Orthorhombic Ti3Pt3Ga2B from first principles

This crystal was modelled from Ti3Ni3Ga2B (Amm2; itself made from Ti6BSi2 by substitution) by replacing Ni by Pt.

The geometry is from PBEsol (GPAW, 600 eV cutoff) under symmetry constraints. Values from the machine-learned potential PET-OMat-S follow a separate relaxation.

Computing times, on virtual CPUs of a shared server
Method | k-points | One run
PBEsol (GPAW) | 10×5×5 | 1.7 min on 8 CPUs
r2SCAN (VASP) | 10×5×5 | not given
PET-OMat-S | n/a | under 1 s on 1 CPU
One run is the wall time to compute the 9-atom cell from scratch, at fixed geometry with those k-points, plus any analysis of its bands, orbitals and charges, which differs between methods.

A machine-learned potential finds that this structure, once disturbed, distorts and gains at least 17 meV per atom. The density of states is a broadened average over interpolated bands, and can be 20% or more from the value at the Fermi level itself.

The crystal is orthorhombic (Amm2). Its primitive cell in extended XYZ format, in Å:
9
Lattice="0 3.2917 0 5.7185 0 -3.3847 -5.7185 0 -3.3847" pbc="T T T"
B 0 0 -6.701
Ti 0 1.646 -1.612
Ti 2.142 0 -1.361
Ti -2.142 0 -1.361
Pt 4.336 1.646 -2.637
Pt -4.336 1.646 -2.637
Pt 0 0 -3.863
Ga -1.897 1.646 -3.453
Ga 1.897 1.646 -3.453

At 0 K, PET-OMat-S finds it unstable against strain.

Method | Formation energy (eV/atom) | Volume per atom (Å³) | Density of states at E_F (states/eV per atom)
PBEsol | −0.602 | 14.16 | 0.80
PET-OMat-S | −0.561 | 14.67 | n/a

It has no band gap in PBEsol, and the states at the Fermi level are mainly Ti d and Pt d.